Hf2Ru2SiGe (P-6m2)

Hf2Ru2SiGe was derived from NbRuGe (P-6m2) by replacing Nb by Hf, then making a 1 + 1 superlattice of Ge and Si (0001) planes (on the ordered crystal's own axes).

The geometry is from r2SCAN (our DFT code, 500 eV cutoff) under symmetry constraints. Values from the hybrid HSE06 (our DFT code) and PBEsol (our DFT code) follow a separate relaxation.

Computing times, on virtual CPUs of a shared AMD EPYC server
Method | k-points | One run
r2SCAN (our DFT code) | 10×10×6 | 62 s on 1 CPU
r2SCAN (GPAW) | 10×10×6 | not given
PBEsol (our DFT code) | 10×10×6 | 49 s on 1 CPU
r2SCAN+SOC (our DFT code) | 10×10×6 | 67 s on 2 CPUs
MS-B86bl (VASP) | 10×10×6 | not given
HSE06 (our DFT code) | 10×10×6 | 56 s on 8 CPUs
RPA@r2SCAN (VASP) | n/a | not given
One run is the wall time to compute the 6-atom cell from scratch, at fixed geometry with those k-points, plus any analysis of its bands, orbitals and charges, which differs between methods. The RPA's time for a cell covers about twenty starts of its program, on the primitive cell and several k-meshes, which count as one run.

HSE06 tends to make a metal's bands too wide and its moments too large, so a GGA is often nearer to measurement. The density of states is a broadened average over interpolated bands, and can be 20% or more from the value at the Fermi level itself. The k-mesh alone can make changes of about 3% in the density of states, so its trend here is hardly resolved.

Property | r2SCAN | HSE06 | PBEsol
Formation energy (eV/atom) | −0.647 | −0.746 | −0.646
Volume per atom (Å³) | 16.23 | 16.16 | 15.96
Bulk modulus (GPa) | n/a | n/a | 195
Density of states within 0.4 eV of E_F (states/eV per atom) | 0.60 | 0.45 | 0.67
Shear modulus (GPa) | n/a | n/a | 58
Debye temperature from elasticity (K) | n/a | n/a | 301

It has no band gap in r2SCAN, and the states at the Fermi level are mainly Hf d and Ru d. It has none in HSE06 either.

At 0 K, PBEsol finds no imaginary vibration at the zone centre, though the machine-learned potential MACE-MPA-0 finds it unstable, with imaginary vibration in a supercell of 48 atoms (down to 64i cm⁻¹). The RPA's numerical error is about 5 meV per atom in a crystal with a clear gap and 15 in one without, or at times three times that, so it doesn't resolve smaller differences. In RPA@r2SCAN (VASP), at the r2SCAN geometry, this crystal's formation energy from the elements is −0.585 eV/atom.

The crystal is hexagonal (P-6m2). Its primitive cell in extended XYZ format, in Å:
6
Lattice="4.248 0 0 -2.124 3.6788 0 0 0 6.2296" pbc="T T T"
Si 2.124 1.226 1.557
Ge 2.124 1.226 4.672
Hf 0 0 0.011
Hf 0 0 3.104
Ru 0 2.453 1.557
Ru 0 2.453 4.672